Relaxed structures: HfTa2C3

Films of HfTa2C3 with (010) faces were cut to different thicknesses. Each has the bulk's composition, and bare surfaces. The in-plane lattice was held at the bulk's, and all atoms relaxed.

HfTa2C3 (Immm), relaxed in r2SCAN (VASP):
{"group": "Immm", "cell": {"a": 3.196, "b": 4.511, "c": 9.579}, "sites": [["C", "2d", 0, 0.5, 0], ["C", "4j", 0, 0.5, 0.3303], ["Hf", "2a", 0, 0, 0], ["Ta", "4i", 0, 0, 0.335]]}

The (010) surface of HfTa2C3 (Immm), 4.5 Å film, relaxed in r2SCAN (VASP):
12
Lattice="9.5796 0 0 0 3.1956 0 0 0 15.2436" pbc="T T F"
C 0 0 6.515
C 3.135 0 6.467
C 6.445 0 6.467
Hf 4.79 1.598 6.459
Ta 1.541 1.598 6.655
Ta 8.039 1.598 6.655
Ta 3.249 0 8.588
Ta 6.33 0 8.588
C 4.79 1.598 8.728
Hf 0 0 8.785
C 1.655 1.598 8.776
C 7.925 1.598 8.776

The (010) surface of HfTa2C3 (Immm), 6.7 Å film, relaxed in r2SCAN (VASP):
18
Lattice="9.5796 0 0 0 3.1956 0 0 0 17.4871" pbc="T T F"
C 0 0 6.433
C 3.138 0 6.453
C 6.442 0 6.453
Hf 4.79 1.598 6.534
Ta 1.583 1.598 6.655
Ta 7.997 1.598 6.655
Hf 0 0 8.744
Ta 3.244 0 8.744
Ta 6.335 0 8.744
C 1.626 1.598 8.744
C 4.79 1.598 8.744
C 7.953 1.598 8.744
Ta 1.583 1.598 10.832
Ta 7.997 1.598 10.832
C 3.138 0 11.034
C 6.442 0 11.034
Hf 4.79 1.598 10.953
C 0 0 11.054

The (010) surface of HfTa2C3 (Immm), 9.0 Å film, relaxed in r2SCAN (VASP):
24
Lattice="9.5796 0 0 0 3.1956 0 0 0 19.7307" pbc="T T F"
C 0 0 6.453
C 3.134 0 6.462
C 6.445 0 6.462
Hf 4.79 1.598 6.5
Ta 1.575 1.598 6.647
Ta 8.005 1.598 6.647
C 1.619 1.598 8.704
C 4.79 1.598 8.654
C 7.96 1.598 8.704
Hf 0 0 8.808
Ta 3.229 0 8.782
Ta 6.351 0 8.782
Ta 1.561 1.598 10.949
Hf 4.79 1.598 10.923
Ta 8.019 1.598 10.949
C 3.171 0 11.026
C 6.409 0 11.026
C 0 0 11.076
Ta 3.215 0 13.083
Ta 6.365 0 13.083
Hf 0 0 13.231
C 1.655 1.598 13.269
C 4.79 1.598 13.278
C 7.924 1.598 13.269
